Relaxed structures: Hf2CrIn

One point defect at a time was put into Hf2CrIn: Cr vacancy; O interstitial. The perfect cell has 32 atoms. Its lattice was held, and the atoms relaxed.

A neutral Cr vacancy in Hf2CrIn (P4/mmm), 32-atom cell, relaxed in r2SCAN:
{"group": "I4/mmm", "cell": {"a": 9.398, "c": 13.741}, "sites": [["Cr", "2b", 0, 0, 0.5], ["Cr", "4c", 0, 0.5, 0], ["Cr", "8h", 0.2495, 0.2495, 0.5], ["Hf", "16n", 0, 0.2466, 0.1061], ["Hf", "16n", 0, 0.2519, 0.3929], ["In", "4d", 0, 0.5, 0.25], ["In", "4e", 0, 0, 0.2524], ["In", "8f", 0.25, 0.25, 0.25]]}

A neutral Cr vacancy in Hf2CrIn (P4/mmm), 32-atom cell, relaxed in PBEsol:
{"group": "I4/mmm", "cell": {"a": 9.216, "c": 13.962}, "sites": [["Cr", "2b", 0, 0, 0.5], ["Cr", "4c", 0, 0.5, 0], ["Cr", "8h", 0.2485, 0.2485, 0.5], ["Hf", "16n", 0, 0.2466, 0.1045], ["Hf", "16n", 0, 0.2514, 0.3941], ["In", "4d", 0, 0.5, 0.25], ["In", "4e", 0, 0, 0.251], ["In", "8f", 0.25, 0.25, 0.25]]}

A neutral O interstitial in Hf2CrIn (P4/mmm), 32-atom cell, relaxed in r2SCAN:
{"group": "Fmm2", "cell": {"a": 13.29, "b": 13.29, "c": 13.741}, "sites": [["Cr", "8d", 0.1251, 0, 0.1262], ["Cr", "8d", 0.1252, 0, 0.616], ["Cr", "16e", 0.1247, 0.25, 0.6213], ["Hf", "8c", 0, 0.1159, 0.2406], ["Hf", "8c", 0, 0.116, 0.5018], ["Hf", "8c", 0, 0.1286, 0.7217], ["Hf", "8c", 0, 0.1288, 0.0208], ["Hf", "16e", 0.2462, 0.1274, 0.0154], ["Hf", "16e", 0.2462, 0.1272, 0.727], ["In", "8d", 0.1147, 0, 0.8714], ["In", "8d", 0.1614, 0, 0.3714], ["In", "16e", 0.1252, 0.25, 0.8711], ["O", "4a", 0, 0, 0.3708]]}

A neutral O interstitial in Hf2CrIn (P4/mmm), 32-atom cell, relaxed in PBEsol:
{"group": "Fmm2", "cell": {"a": 13.033, "b": 13.033, "c": 13.962}, "sites": [["Cr", "8d", 0.1247, 0, 0.1273], ["Cr", "8d", 0.1248, 0, 0.6151], ["Cr", "16e", 0.1247, 0.25, 0.1213], ["Hf", "8c", 0, 0.1168, 0.5024], ["Hf", "8c", 0, 0.1168, 0.2399], ["Hf", "8c", 0, 0.1283, 0.7202], ["Hf", "8c", 0, 0.1283, 0.0222], ["Hf", "16e", 0.2459, 0.1272, 0.7256], ["Hf", "16e", 0.2459, 0.1272, 0.0168], ["In", "8d", 0.1136, 0, 0.8712], ["In", "8d", 0.1633, 0, 0.3712], ["In", "16e", 0.1257, 0.2494, 0.8712], ["O", "4a", 0, 0, 0.3714]]}
